Relaxed structures: TiPtSi

The amount of Ta in strained TiPtSi was varied, by putting it in place of one Ti atom in cells of 48, 24 and 12 atoms. In each cell the atoms and the lattice normal to the strained plane relaxed.

TiPtSi (I-4m2), under -0.8% of biaxial strain in the (001) plane (on the ordered crystal's own axes), relaxed in PBEsol (ABINIT):
{"group": "I-4m2", "cell": {"a": 4.138, "c": 5.831}, "sites": [["Pt", "2c", 0, 0.5, 0.25], ["Si", "2a", 0, 0, 0], ["Ti", "2b", 0, 0, 0.5]]}

TiPtSi (I-4m2), under -0.8% of biaxial strain in the (001) plane (on the ordered crystal's own axes), relaxed in WC (Quantum ESPRESSO):
{"group": "I-4m2", "cell": {"a": 4.138, "c": 5.857}, "sites": [["Pt", "2c", 0, 0.5, 0.25], ["Si", "2a", 0, 0, 0], ["Ti", "2b", 0, 0, 0.5]]}

TiPtSi (I-4m2), under -0.8% of biaxial strain in the (001) plane (on the ordered crystal's own axes), relaxed in r2SCAN (GPAW):
{"group": "I-4m2", "cell": {"a": 4.138, "c": 5.895}, "sites": [["Pt", "2c", 0, 0.5, 0.25], ["Si", "2a", 0, 0, 0], ["Ti", "2b", 0, 0, 0.5]]}

Ta substituting for Ti in TiPtSi (I-4m2), under -0.8% of biaxial strain in the (001) plane (on the ordered crystal's own axes), 6.25% Ta, spin-polarized, relaxed in PBE (VASP):
{"group": "I-42m", "cell": {"a": 11.704, "c": 11.931}, "sites": [["Pt", "8i", 0.1248, 0.1248, 0.6252], ["Pt", "8i", 0.1255, 0.1255, 0.1256], ["Pt", "16j", 0.1248, 0.3748, 0.8752], ["Si", "4d", 0, 0.5, 0.25], ["Si", "4e", 0, 0, 0.2516], ["Si", "8f", 0, 0.2517, 0], ["Si", "8g", 0, 0.25, 0.5], ["Si", "8i", 0.2495, 0.2495, 0.7505], ["Ta", "2a", 0, 0, 0], ["Ti", "2b", 0, 0, 0.5], ["Ti", "4c", 0, 0.5, 0], ["Ti", "8i", 0.2494, 0.2494, 0.5002], ["Ti", "16j", 0.0003, 0.2506, 0.2507]]}

Ta substituting for Ti in TiPtSi (I-4m2), under -0.8% of biaxial strain in the (001) plane (on the ordered crystal's own axes), 12.5% Ta, relaxed in PBE (VASP):
{"group": "I-4m2", "cell": {"a": 8.276, "c": 11.97}, "sites": [["Pt", "8i", 0, 0.2503, 0.1251], ["Pt", "8i", 0, 0.2505, 0.6254], ["Si", "2c", 0, 0.5, 0.25], ["Si", "2d", 0, 0.5, 0.75], ["Si", "4e", 0, 0, 0.2482], ["Si", "8g", 0.2482, 0.2482, 0], ["Ta", "2b", 0, 0, 0.5], ["Ti", "2a", 0, 0, 0], ["Ti", "4f", 0, 0.5, 0], ["Ti", "8h", 0.25, 0.25, 0.25]]}

Ta substituting for Ti in TiPtSi (I-4m2), under -0.8% of biaxial strain in the (001) plane (on the ordered crystal's own axes), 25% Ta, relaxed in PBE (VASP):
{"group": "I-42m", "cell": {"a": 5.852, "c": 12.036}, "sites": [["Pt", "8i", 0.249, 0.249, 0.6255], ["Si", "4c", 0, 0.5, 0], ["Si", "4e", 0, 0, 0.251], ["Ta", "2a", 0, 0, 0], ["Ti", "2b", 0, 0, 0.5], ["Ti", "4d", 0, 0.5, 0.25]]}

Ta substituting for Ti in TiPtSi (I-4m2), under -0.8% of biaxial strain in the (001) plane (on the ordered crystal's own axes), 25% Ta, relaxed in WC (Quantum ESPRESSO):
{"group": "I-42m", "cell": {"a": 5.852, "c": 11.843}, "sites": [["Pt", "8i", 0.2487, 0.2487, 0.6255], ["Si", "4c", 0, 0.5, 0], ["Si", "4e", 0, 0, 0.251], ["Ta", "2a", 0, 0, 0], ["Ti", "2b", 0, 0, 0.5], ["Ti", "4d", 0, 0.5, 0.25]]}

Ta substituting for Ti in TiPtSi (I-4m2), under -0.8% of biaxial strain in the (001) plane (on the ordered crystal's own axes), 25% Ta, relaxed in r2SCAN (GPAW):
{"group": "I-42m", "cell": {"a": 5.852, "c": 11.915}, "sites": [["Pt", "8i", 0.2493, 0.2493, 0.6253], ["Si", "4c", 0, 0.5, 0], ["Si", "4e", 0, 0, 0.2512], ["Ta", "2a", 0, 0, 0], ["Ti", "2b", 0, 0, 0.5], ["Ti", "4d", 0, 0.5, 0.25]]}
